Computed properties of Ag3RhPt5 (Fmm2)

This crystal was derived from Rh4Pt5 (I4/mmm) by replacing 75% of the Rh by Ag in an ordered pattern.

The geometry is from r2SCAN (500 eV cutoff) under symmetry constraints. Values from PBEsol and the machine-learned potential PET-OMAD-S follow a separate relaxation.

Computing times, on virtual CPUs of a shared AMD EPYC server
Method | k-points | One run
r2SCAN | 8×8×8 | 3.7 min on 1 CPU
PBEsol | 8×8×8 | 2.5 min on 1 CPU
PET-OMAD-S | n/a | under 1 s on 1 CPU
One run is the wall time to compute the 9-atom cell from scratch, at fixed geometry with those k-points, plus any analysis of its bands, orbitals and charges, which differs between methods.

The density of states is a broadened average over interpolated bands, and can be 20% or more from the value at the Fermi level itself.

The crystal is orthorhombic (Fmm2). Its primitive cell in JSON:
{"lattice_angstrom": [[-4.2381, 4.2381, 2.0012], [4.2381, -4.2381, 2.0012], [4.1592, 4.1592, -2.0012]], "species": ["Ag", "Ag", "Ag", "Rh", "Pt", "Pt", "Pt", "Pt", "Pt"], "fractional": [[0.3321, 0.3319, 0.664], [0.6681, 0.6679, 0.336], [0.3377, 0.6623, 0.0], [0.667, 0.333, 0.0], [0.0034, 0.9966, 0.0], [0.9941, 0.3406, 0.3347], [0.0069, 0.6686, 0.6755], [0.3314, 0.9931, 0.3245], [0.6594, 0.0059, 0.6653]]}

At 0 K, PBEsol finds no imaginary vibration at the zone centre. In r2SCAN it is unstable against its elements.

Formation energy (eV/atom): r2SCAN gives 0.068, PBEsol gives 0.089, PET-OMAD-S gives 0.095
Volume per atom (Å³): r2SCAN gives 15.68, PBEsol gives 15.31, PET-OMAD-S gives 15.28
Bulk modulus (GPa): r2SCAN gives 197, PBEsol gives 217, PET-OMAD-S gives 203
Density of states within 0.4 eV of E_F (states/eV per atom): r2SCAN gives 1.13, PBEsol gives 1.20

It has no band gap in r2SCAN, and the states at the Fermi level are mainly Pt d and Rh d.